Orthorhombic Nb3V2Ga4Sn2 from first principles

The starting structure is that of Zr3Cr2Ga6 (Pmmn), with Cr replaced by V, the Ga on one of its sites replaced by Sn, and Zr replaced by Nb.

Method
VASP relaxed the atoms and the lattice in PBE, with PBE PAW potentials (V_pv, Ga_d, Nb_pv, Sn_d), a 520 eV cutoff, Gaussian smearing of 0.1 eV and 5×3×3 k-points along the computed cell's own vectors. The spins are collinear and spin–orbit coupling is left out, so no moment has an orbital part. An atom's moment is the part within a sphere round it, so the atoms' moments needn't add up to the cell's.

Computing times, on virtual CPUs of a shared Intel Xeon server
Method | k-points | Work | Runs | Total CPU time
PBE (VASP) | 5×3×3 | 1 cell of 22 atoms, relaxed | 6 | 4.2 h
A total includes any relaxation, mostly from another method's geometry, and further runs for band edges, spin states, other properties or references, whose cells and meshes can differ.

A machine-learned potential finds that the relaxed structure, once disturbed, distorts and gains about 66 meV per atom or more. The PBE formation energy is against the pure elements, each relaxed by the same method, and has no fitted corrections. In a test on known compounds, such values lay typically 0.05 eV per atom from measured enthalpies, and over 0.18 in one case of ten. It doesn't show whether the crystal is stable against other compounds.

Structure
The crystal is orthorhombic (Pmmn). Its 22-atom cell in fractional coordinates:
a, b, c = 5.489, 8.377, 8.572 Å; α, β, γ = 90°, 90°, 90°
V 0.25 0.25 0.5
V 0.25 0.75 0.5
V 0.75 0.25 0.5
V 0.75 0.75 0.5
Ga 0.5 0.179 0.2526
Ga 0.5 0.821 0.2526
Ga 0 0.321 0.7474
Ga 0 0.679 0.7474
Ga 0.5 0.5 0.6228
Ga 0 0 0.3772
Ga 0 0.5 0.4394
Ga 0.5 0 0.5606
Nb 0.5 0.7846 0.7925
Nb 0.5 0.2154 0.7925
Nb 0 0.7154 0.2075
Nb 0 0.2846 0.2075
Nb 0.5 0.5 0.3118
Nb 0 0 0.6882
Sn 0.2563 0.5 0.9888
Sn 0.7437 0.5 0.9888
Sn 0.2437 0 0.0112
Sn 0.7563 0 0.0112

Spin moments in μB, in the same order of atoms:
PBE: 0.00 0.00 0.00 0.00 0.00 0.00 0.00 0.00 0.00 0.00 0.00 0.00 0.00 0.00 0.00 0.00 0.00 0.00 0.00 0.00 0.00 0.00

Results
Property | Method and value
Net spin moment of the 22-atom cell | PBE gives 0.00 μB
Formation energy | PBE gives −0.064 eV/atom
Volume | PBE gives 17.92 Å³ per atom

In PBE the state given has no atom with a moment of 0.1 μB or more, and no gap or one of under 0.1 eV. Its spins started with sizes of 2.5 μB on V. The crystal was first relaxed from a start with parallel spins, and two other patterns of signs were then tried at that geometry. Both ended with much the same moments as the first. An order that wasn't tried may lie lower. The relaxation kept the symmetry of the atoms and their starting spins. Any distortions of under 0.02 Å were then averaged out.